CdSnS2 (P4mm)

This crystal was built from CdSnO2 (P4mm; itself made from SnO by substitution) by replacing O by S.

VASP relaxed the cell in rev-vdW-DF2, with PBE PAW potentials (S, Cd, Sn_d), a 520 eV cutoff, Gaussian smearing of 0.1 eV. That geometry also served for LDA (Quantum ESPRESSO).

Computing times, on virtual CPUs of a shared server
Method | k-points | One run
rev-vdW-DF2 (VASP) | 8×8×7 | not given
LDA (Quantum ESPRESSO) | 8×8×7 | 3.7 min on 1 CPU
r2SCAN+rVV10 (VASP) | 8×8×7 | not given
One run is the wall time to compute the 4-atom cell from scratch, at fixed geometry with those k-points, plus any analysis of its bands, orbitals and charges, which differs between methods.

The cell's proportions changed by 42% as it relaxed. A machine-learned potential finds that this structure, once disturbed, distorts and gains at least 196 meV per atom. The density of states is a broadened average over interpolated bands, and can be 20% or more from the value at the Fermi level itself. The orbitals' densities at the program's own Fermi level add up to more than the rev-vdW-DF2 density of states. Two such values in three are over 10% too low, and some by half. The formation energy's elemental references include the S8 molecule. The Fermi velocity is from interpolated bands, which at times puts it 10 to 20% too low.

{"space_group": "P4mm (No. 99)", "abc_angstrom": [5.033, 5.033, 3.857], "angles": [90, 90, 90], "sites": [["S", "2c", 0, 0.5, 0.0443], ["Cd", "1a", 0, 0, 0.1976], ["Sn", "1b", 0.5, 0.5, 0.7137]]}

Property | rev-vdW-DF2 | LDA
Formation energy (eV/atom) | −0.371 | n/a
Volume per atom (Å³) | 24.43 | n/a
Density of states at E_F (states/eV per atom) | 0.13 | 0.15
Mean Fermi velocity (10⁵ m/s) | n/a | 3.9

It has no band gap in rev-vdW-DF2.